Relaxed structures: CoNiSi2

In CoNiSi2, every Si atom was replaced by Ge or Sn. Each began in the structure of CoNiSi2, and the atoms and the lattice relaxed within its symmetry.

CoNiSi2 (P4/mmm), relaxed in LDA (VASP):
{"group": "P4/mmm", "cell": {"a": 2.754, "c": 5.514}, "sites": [["Co", "1b", 0, 0, 0.5], ["Ni", "1a", 0, 0, 0], ["Si", "2h", 0.5, 0.5, 0.2549]]}

CoNiSi2 (P4/mmm), relaxed in r2SCAN (our DFT code):
{"group": "P4/mmm", "cell": {"a": 2.765, "c": 5.534}, "sites": [["Co", "1b", 0, 0, 0.5], ["Ni", "1a", 0, 0, 0], ["Si", "2h", 0.5, 0.5, 0.255]]}

CoNiGe2 (P4/mmm), spin-polarized, relaxed in PBEsol (our DFT code):
{"group": "P4/mmm", "cell": {"a": 2.891, "c": 5.839}, "sites": [["Co", "1b", 0, 0, 0.5], ["Ge", "2h", 0.5, 0.5, 0.2536], ["Ni", "1a", 0, 0, 0]]}

CoNiGe2 (P4/mmm), spin-polarized, relaxed in LDA (VASP):
{"group": "P4/mmm", "cell": {"a": 2.873, "c": 5.747}, "sites": [["Co", "1b", 0, 0, 0.5], ["Ge", "2h", 0.5, 0.5, 0.2543], ["Ni", "1a", 0, 0, 0]]}

CoNiGe2 (P4/mmm), spin-polarized, relaxed in r2SCAN (our DFT code):
{"group": "P4/mmm", "cell": {"a": 2.896, "c": 5.92}, "sites": [["Co", "1b", 0, 0, 0.5], ["Ge", "2h", 0.5, 0.5, 0.2517], ["Ni", "1a", 0, 0, 0]]}

CoNiSn2 (P4/mmm), relaxed in PBEsol (our DFT code):
{"group": "P4/mmm", "cell": {"a": 3.125, "c": 6.218}, "sites": [["Co", "1b", 0, 0, 0.5], ["Ni", "1a", 0, 0, 0], ["Sn", "2h", 0.5, 0.5, 0.2532]]}

CoNiSn2 (P4/mmm), relaxed in LDA (VASP):
{"group": "P4/mmm", "cell": {"a": 3.097, "c": 6.157}, "sites": [["Co", "1b", 0, 0, 0.5], ["Ni", "1a", 0, 0, 0], ["Sn", "2h", 0.5, 0.5, 0.2531]]}

CoNiSn2 (P4/mmm), relaxed in r2SCAN (our DFT code):
{"group": "P4/mmm", "cell": {"a": 3.134, "c": 6.234}, "sites": [["Co", "1b", 0, 0, 0.5], ["Ni", "1a", 0, 0, 0], ["Sn", "2h", 0.5, 0.5, 0.2533]]}

CoNiGe2 (P4/mmm), held on the lattice of CoNiSi2, relaxed in PBEsol (our DFT code):
{"group": "P4/mmm", "cell": {"a": 2.77, "c": 5.55}, "sites": [["Co", "1b", 0, 0, 0.5], ["Ge", "2h", 0.5, 0.5, 0.2534], ["Ni", "1a", 0, 0, 0]]}

CoNiGe2 (P4/mmm), held on the lattice of CoNiSi2, relaxed in LDA (VASP):
{"group": "P4/mmm", "cell": {"a": 2.754, "c": 5.513}, "sites": [["Co", "1b", 0, 0, 0.5], ["Ge", "2h", 0.5, 0.5, 0.2533], ["Ni", "1a", 0, 0, 0]]}

CoNiGe2 (P4/mmm), held on the lattice of CoNiSi2, relaxed in r2SCAN (our DFT code):
{"group": "P4/mmm", "cell": {"a": 2.765, "c": 5.534}, "sites": [["Co", "1b", 0, 0, 0.5], ["Ge", "2h", 0.5, 0.5, 0.2533], ["Ni", "1a", 0, 0, 0]]}
